Relaxed structures: WPtS4

Biaxial strain was applied to WPtS4 in the (0001) plane. Positive strain is tensile. The atoms and the rest of the lattice relaxed, so that the only stress is the imposed one.

WPtS4 (P-6m2), -2% biaxial strain in the (0001) plane, relaxed in PBE+D3(BJ) (VASP):
{"group": "P-6m2", "cell": {"a": 3.181, "c": 12.031}, "sites": [["Pt", "1b", 0, 0, 0.5], ["S", "2g", 0, 0, 0.1302], ["S", "2h", "1/3", "2/3", 0.3691], ["W", "1c", "1/3", "2/3", 0]]}

WPtS4 (P-6m2), -1% biaxial strain in the (0001) plane, relaxed in PBE+D3(BJ) (VASP):
{"group": "P-6m2", "cell": {"a": 3.213, "c": 11.954}, "sites": [["Pt", "1b", 0, 0, 0.5], ["S", "2g", 0, 0, 0.1301], ["S", "2h", "1/3", "2/3", 0.3706], ["W", "1c", "1/3", "2/3", 0]]}

WPtS4 (P-6m2), +1% biaxial strain in the (0001) plane, relaxed in PBE+D3(BJ) (VASP):
{"group": "P-6m2", "cell": {"a": 3.278, "c": 11.793}, "sites": [["Pt", "1b", 0, 0, 0.5], ["S", "2g", 0, 0, 0.13], ["S", "2h", "1/3", "2/3", 0.3729], ["W", "1c", "1/3", "2/3", 0]]}

WPtS4 (P-6m2), +2% biaxial strain in the (0001) plane, relaxed in PBE+D3(BJ) (VASP):
{"group": "P-6m2", "cell": {"a": 3.31, "c": 11.712}, "sites": [["Pt", "1b", 0, 0, 0.5], ["S", "2g", 0, 0, 0.13], ["S", "2h", "1/3", "2/3", 0.3738], ["W", "1c", "1/3", "2/3", 0]]}

WPtS4 (P-6m2), +2% biaxial strain in the (0001) plane, other dimensions held, relaxed in PBE+D3(BJ) (VASP):
{"group": "P-6m2", "cell": {"a": 3.31, "c": 11.875}, "sites": [["Pt", "1b", 0, 0, 0.5], ["S", "2g", 0, 0, 0.1284], ["S", "2h", "1/3", "2/3", 0.3753], ["W", "1c", "1/3", "2/3", 0]]}
